Crystal record: InZrN2 (Imma)

This crystal was modelled from YZrN2 (P4/mmm) by replacing Y by In, then rearranging the In and Zr atoms into a pattern of space group Imma.

Structure relaxed by r2SCAN in the program VASP. Relaxed separately: the machine-learned potential MACE-MPA-0.

Computing times, on virtual CPUs of a shared Intel Xeon server
Method | k-points | One run
r2SCAN (VASP) | 7×7×7 | 3.6 min on 12 CPUs
MS-B86bl (VASP) | 7×7×7 | 5.2 min on 8 CPUs
MACE-MPA-0 | n/a | under 1 s on 1 CPU
One run is the wall time to compute the 16-atom cell from scratch, at fixed geometry with those k-points, plus any analysis of its bands, orbitals and charges, which differs between methods.

The density of states is a broadened average over interpolated bands, and can be 20% or more from the value at the Fermi level itself.

The crystal is orthorhombic (Imma). Its primitive cell in POSCAR format:
InZrN2
1.0
0.0146 6.572 -0.0473
-6.572 -0.0146 0.0473
3.2598 3.2598 4.6101
N In Zr
8 4 4
Direct
0.75 0.25 0.5
0.7499 0.7499 0.5
0.2501 0.2501 0.5
0.25 0.75 0.5
0.2514 0.7486 0.9986
0.2501 0.2501 0
0.7499 0.7499 0
0.7486 0.2514 0.0014
0 0 0
0 0.5 0
0.5 0 0
0 0 0.5
0.5 0.5 0
0 0.5 0.5
0.5 0 0.5
0.5 0.5 0.5

At 0 K, MACE-MPA-0 finds a vibration that is very soft or unstable. In r2SCAN another ordering, of space group P4/mmm, lies 12 meV/atom lower.

Method | Formation energy (eV/atom) | Volume per atom (Å³) | Bulk modulus (GPa) | Density of states within 0.4 eV of E_F (states/eV per atom)
r2SCAN | −0.783 | 12.57 | n/a | 0.28
MACE-MPA-0 | −0.546 | 12.84 | 152 | n/a

It has no band gap in r2SCAN, and the states at the Fermi level are mainly Zr d.